Computed properties of W2SeO9 (Cmmm)

This crystal was derived from W2MoO9 (Cmmm; itself made from WO3 by substitution) by replacing Mo by Cr, then replacing Cr by Se.

VASP relaxed the cell in PBE, with PBE PAW potentials (O, Se, W_sv), a 520 eV cutoff, Gaussian smearing of 0.1 eV. A copy was also relaxed with the machine-learned potential PET-OMAD-S.

Computing times, on virtual CPUs of a shared server
Method | k-points | One run
PBE (VASP) | 5×5×8 | 2.5 min on 2 CPUs
PET-OMAD-S | n/a | under 1 s on 1 CPU
One run is the wall time to compute the 12-atom cell from scratch, at fixed geometry with those k-points, plus any analysis of its bands, orbitals and charges, which differs between methods.

A machine-learned potential finds that this structure, once disturbed, distorts and gains at least 40 meV per atom. The density of states is a broadened average over interpolated bands, and can be 20% or more from the value at the Fermi level itself. The orbitals' densities at the program's own Fermi level add up to more than the PBE density of states. Two such values in three are over 10% too low, and some by half.

The crystal is orthorhombic (Cmmm). Its primitive cell in POSCAR format:
W2SeO9
1.0
0 -3.6999 -6.1693
0 -3.6999 6.1693
-3.7916 0 0
O Se W
9 1 2
Direct
0.7907 0.2093 0
0.7795 0.5784 0
0.2093 0.7907 0
0.5784 0.7795 0
0.5 0 0.5
0.5 0.5 0.5
0 0.5 0.5
0.4216 0.2205 0
0.2205 0.4216 0
0.5 0.5 0
0 0.5 0
0.5 0 0

Property | PBE | PET-OMAD-S
Formation energy (eV/atom) | −1.416 | n/a
Volume per atom (Å³) | 14.42 | 13.99
Bulk modulus (GPa) | n/a | 163
Density of states within 0.4 eV of E_F (states/eV per atom) | 0.21 | n/a

It has no band gap in PBE, and the states at the Fermi level are mainly O p.

At 0 K, PET-OMAD-S finds it unstable, with imaginary vibration at the zone centre (down to 290i cm⁻¹).